Crystal record: Cd5Be2STe6 (Cm)

Cd5Be2STe6 was built from Cd5Zn2STe6 (Cm; itself made from CdTe by substitution) by replacing Zn by Be.

How was it computed?
The geometry is from r2SCAN (VASP, 450 eV cutoff) under symmetry constraints. Single-point runs followed with the hybrid HSE06 (VASP). Values from PBEsol (Quantum ESPRESSO) follow a separate relaxation.

Computing times, on virtual CPUs of a shared Intel Xeon server
Method | k-points | One run
r2SCAN (VASP) | 7×7×2 | not given
r2SCAN (GPAW) | 7×7×2 | 7.7 min on 8 CPUs
PBEsol (Quantum ESPRESSO) | 7×7×2 | not given
HSE06 (VASP) | 4×4×1 | not given
One run is the wall time to compute the 14-atom cell from scratch, at fixed geometry with those k-points, plus any analysis of its bands, orbitals and charges, which differs between methods.

Spin-orbit coupling is left out of the properties listed below, though the crystal holds Te. The formation energy's elemental references include the S8 molecule.

Where are the atoms?
The crystal is monoclinic (Cm). Its primitive cell in POSCAR format:
Cd5Be2STe6
1.0
7.2075 -2.1813 -0.0006
7.2075 2.1813 -0.0006
-1.3117 0 13.2185
S Be Cd Te
1 2 5 6
Direct
0.5562 0.5562 0.8973
0.5753 0.5753 0.2814
0.6936 0.6936 0.8597
0.0141 0.0141 0.9914
0.2884 0.2884 0.1326
0.8611 0.8611 0.4249
0.1417 0.1417 0.5735
0.4268 0.4268 0.7456
0.4121 0.4121 0.31
0.67 0.67 0.4451
0.9556 0.9556 0.6201
0.2333 0.2333 0.7715
0.8166 0.8166 0.0061
0.1051 0.1051 0.1909

What is known of its stability?
At 0 K, the machine-learned potential PET-OMat-S+D3(BJ) finds no imaginary vibration in a supercell of 56 atoms.

What does the calculation predict?
Band gap (eV): r2SCAN gives 1.43, HSE06 gives 1.80, PBEsol gives 0.93
Formation energy (eV/atom): r2SCAN gives −0.545, PBEsol gives −0.380
Volume per atom (Å³): r2SCAN gives 29.69, PBEsol gives 28.89
Harmonic-mean electron mass (m_e): r2SCAN gives 0.143, PBEsol gives 0.109

In r2SCAN the gap is direct; the valence edge is mainly Te p; the conduction edge is mainly Cd s and Te s.